Tetragonal CaNiC from first principles

CaNiC was modelled from CaNiN (P42/mmc) by replacing N by C.

Our DFT code relaxed the cell in PBEsol, with our DFT code's soft PAW datasets, plane waves to 420 eV, Gaussian smearing of 0.1 eV. A copy was also relaxed with the hybrid HSE06 (our DFT code), the machine-learned potential SevenNet-0 and r2SCAN (VASP).

Computing times, on virtual CPUs of a shared AMD EPYC server
Method | k-points | One run
PBEsol (our DFT code) | 10×10×5 | 14 s on 1 CPU
r2SCAN (VASP) | 10×10×5 | not given
HSE06 (our DFT code) | 8×8×4 | 80 s on 2 CPUs
HSE12s (our DFT code) | 8×8×4 | 72 s on 2 CPUs
SevenNet-0 | n/a | under 1 s on 1 CPU
PBEsol+DMFT (w2dynamics) | 10×10×6 | not given
One run is the wall time to compute the 6-atom cell from scratch, at fixed geometry with those k-points, plus any analysis of its bands, orbitals and charges, which differs between methods. DMFT's k-points and times are for primitive cells, which can have fewer atoms, and one run covers its bands and all the iterations of its loop.

The properties listed below are for a state with no moment on Ni. The formation energy's elemental references include diamond-cubic C. HSE06 tends to make a metal's bands too wide and its moments too large, so a GGA is often nearer to measurement. The density of states is a broadened average over interpolated bands, and can be 20% or more from the value at the Fermi level itself.

Tetragonal, P42/mmc (No. 131), with a = 3.569 Å, c = 7.247 Å
C 2c (0, 1/2, 0)
Ca 2e (0, 0, 1/4)
Ni 2b (1/2, 1/2, 0)

Property | Method and value
Formation energy (eV/atom) | PBEsol gives 0.010, HSE06 gives 0.083, SevenNet-0 gives 0.030, r2SCAN gives −0.068
Volume per atom (Å³) | PBEsol gives 15.39, HSE06 gives 15.75, SevenNet-0 gives 15.35, r2SCAN gives 15.81
Bulk modulus (GPa) | PBEsol gives 103, HSE06 gives 101, SevenNet-0 gives 122, r2SCAN gives 102
Density of states at E_F (states/eV per atom) | PBEsol gives 0.42, HSE06 gives 0.31, r2SCAN gives 0.38
Shear modulus (GPa) | PBEsol gives 49, HSE06 gives 49, SevenNet-0 gives 61, r2SCAN gives 47
Debye temperature from elasticity (K) | PBEsol gives 466, HSE06 gives 470, SevenNet-0 gives 521, r2SCAN gives 462
Highest phonon at Γ (cm⁻¹) | PBEsol gives 854, HSE06 gives 821, SevenNet-0 gives 989, r2SCAN gives 851

It has no band gap in PBEsol, and the states at the Fermi level are mainly C p and Ni d. It has none in HSE06 or HSE12s either. Dynamical mean-field theory (PBEsol+DMFT in w2dynamics; U = 8.9 eV and J = 0.93 eV on Ni d) describes the paramagnet at 600 K. Such results depend on U and J. The paramagnet is a Fermi liquid. It has a mass enhancement of 1.1 and no large unscreened d moment.

At 0 K, PBEsol finds no imaginary vibration at the zone centre.